Relaxed structures: V3Pd

In V3Pd, one Pd atom in 8 was replaced by Ti, As or W. All runs used one cell of 32 atoms, in which the atoms and the lattice relaxed.

V3Pd (Pm-3n), relaxed in vdW-DF3-opt2 (Quantum ESPRESSO):
{"group": "Pm-3n", "cell": {"a": 4.774}, "sites": [["Pd", "2a", 0, 0, 0], ["V", "6d", 0, 0.25, 0.5]]}

Ti substituting for Pd in V3Pd (Pm-3n), 1 in 8, relaxed in r2SCAN (our DFT code):
{"group": "Im-3", "cell": {"a": 9.574}, "sites": [["Pd", "6b", 0, 0, 0.5], ["Pd", "8c", 0.25, 0.25, 0.25], ["Ti", "2a", 0, 0, 0], ["V", "24g", 0, 0.1273, 0.2474], ["V", "24g", 0, 0.3771, 0.2511]]}

Ti substituting for Pd in V3Pd (Pm-3n), 1 in 8, relaxed in PBEsol (our DFT code):
{"group": "Im-3", "cell": {"a": 9.511}, "sites": [["Pd", "6b", 0, 0, 0.5], ["Pd", "8c", 0.25, 0.25, 0.25], ["Ti", "2a", 0, 0, 0], ["V", "24g", 0, 0.1268, 0.2477], ["V", "24g", 0, 0.3766, 0.2512]]}

Ti substituting for Pd in V3Pd (Pm-3n), 1 in 8, relaxed in vdW-DF3-opt2 (Quantum ESPRESSO):
{"group": "Im-3", "cell": {"a": 9.556}, "sites": [["Pd", "6b", 0, 0, 0.5], ["Pd", "8c", 0.25, 0.25, 0.25], ["Ti", "2a", 0, 0, 0], ["V", "24g", 0, 0.1268, 0.2474], ["V", "24g", 0, 0.3766, 0.2512]]}

Ti substituting for Pd in V3Pd (Pm-3n), 1 in 8, relaxed in r2SCAN+SOC (our DFT code):
{"group": "Im-3", "cell": {"a": 9.574}, "sites": [["Pd", "6b", 0, 0, 0.5], ["Pd", "8c", 0.25, 0.25, 0.25], ["Ti", "2a", 0, 0, 0], ["V", "24g", 0, 0.1273, 0.2473], ["V", "24g", 0, 0.377, 0.2512]]}

Ti substituting for Pd in V3Pd (Pm-3n), 1 in 8, relaxed in HSE06 (our DFT code):
{"group": "Im-3", "cell": {"a": 9.531}, "sites": [["Pd", "6b", 0, 0, 0.5], ["Pd", "8c", 0.25, 0.25, 0.25], ["Ti", "2a", 0, 0, 0], ["V", "24g", 0, 0.129, 0.2439], ["V", "24g", 0, 0.3788, 0.2506]]}

As substituting for Pd in V3Pd (Pm-3n), 1 in 8, relaxed in r2SCAN (our DFT code):
{"group": "Im-3", "cell": {"a": 9.544}, "sites": [["As", "2a", 0, 0, 0], ["Pd", "6b", 0, 0, 0.5], ["Pd", "8c", 0.25, 0.25, 0.25], ["V", "24g", 0, 0.1284, 0.2423], ["V", "24g", 0, 0.3786, 0.2518]]}

As substituting for Pd in V3Pd (Pm-3n), 1 in 8, relaxed in PBEsol (our DFT code):
{"group": "Im-3", "cell": {"a": 9.481}, "sites": [["As", "2a", 0, 0, 0], ["Pd", "6b", 0, 0, 0.5], ["Pd", "8c", 0.25, 0.25, 0.25], ["V", "24g", 0, 0.1283, 0.2427], ["V", "24g", 0, 0.3779, 0.2519]]}

As substituting for Pd in V3Pd (Pm-3n), 1 in 8, relaxed in vdW-DF3-opt2 (Quantum ESPRESSO):
{"group": "Im-3", "cell": {"a": 9.527}, "sites": [["As", "2a", 0, 0, 0], ["Pd", "6b", 0, 0, 0.5], ["Pd", "8c", 0.25, 0.25, 0.25], ["V", "24g", 0, 0.1282, 0.2426], ["V", "24g", 0, 0.3779, 0.252]]}

As substituting for Pd in V3Pd (Pm-3n), 1 in 8, relaxed in r2SCAN+SOC (our DFT code):
{"group": "Im-3", "cell": {"a": 9.543}, "sites": [["As", "2a", 0, 0, 0], ["Pd", "6b", 0, 0, 0.5], ["Pd", "8c", 0.25, 0.25, 0.25], ["V", "24g", 0, 0.1285, 0.2422], ["V", "24g", 0, 0.3787, 0.252]]}

As substituting for Pd in V3Pd (Pm-3n), 1 in 8, relaxed in HSE06 (our DFT code):
{"group": "Im-3", "cell": {"a": 9.501}, "sites": [["As", "2a", 0, 0, 0], ["Pd", "6b", 0, 0, 0.5], ["Pd", "8c", 0.25, 0.25, 0.25], ["V", "24g", 0, 0.1288, 0.2394], ["V", "24g", 0, 0.3806, 0.2513]]}

W substituting for Pd in V3Pd (Pm-3n), 1 in 8, relaxed in r2SCAN (our DFT code):
{"group": "Im-3", "cell": {"a": 9.575}, "sites": [["Pd", "6b", 0, 0, 0.5], ["Pd", "8c", 0.25, 0.25, 0.25], ["V", "24g", 0, 0.1263, 0.2481], ["V", "24g", 0, 0.3764, 0.2512], ["W", "2a", 0, 0, 0]]}

W substituting for Pd in V3Pd (Pm-3n), 1 in 8, relaxed in PBEsol (our DFT code):
{"group": "Im-3", "cell": {"a": 9.514}, "sites": [["Pd", "6b", 0, 0, 0.5], ["Pd", "8c", 0.25, 0.25, 0.25], ["V", "24g", 0, 0.126, 0.2485], ["V", "24g", 0, 0.3761, 0.2512], ["W", "2a", 0, 0, 0]]}

W substituting for Pd in V3Pd (Pm-3n), 1 in 8, relaxed in vdW-DF3-opt2 (Quantum ESPRESSO):
{"group": "Im-3", "cell": {"a": 9.559}, "sites": [["Pd", "6b", 0, 0, 0.5], ["Pd", "8c", 0.25, 0.25, 0.25], ["V", "24g", 0, 0.1259, 0.2483], ["V", "24g", 0, 0.3761, 0.2512], ["W", "2a", 0, 0, 0]]}

W substituting for Pd in V3Pd (Pm-3n), 1 in 8, relaxed in r2SCAN+SOC (our DFT code):
{"group": "Im-3", "cell": {"a": 9.574}, "sites": [["Pd", "6b", 0, 0, 0.5], ["Pd", "8c", 0.25, 0.25, 0.25], ["V", "24g", 0, 0.1264, 0.2481], ["V", "24g", 0, 0.3763, 0.2513], ["W", "2a", 0, 0, 0]]}

W substituting for Pd in V3Pd (Pm-3n), 1 in 8, relaxed in HSE06 (our DFT code):
{"group": "Im-3", "cell": {"a": 9.534}, "sites": [["Pd", "6b", 0, 0, 0.5], ["Pd", "8c", 0.25, 0.25, 0.25], ["V", "24g", 0, 0.1281, 0.2463], ["V", "24g", 0, 0.3774, 0.251], ["W", "2a", 0, 0, 0]]}
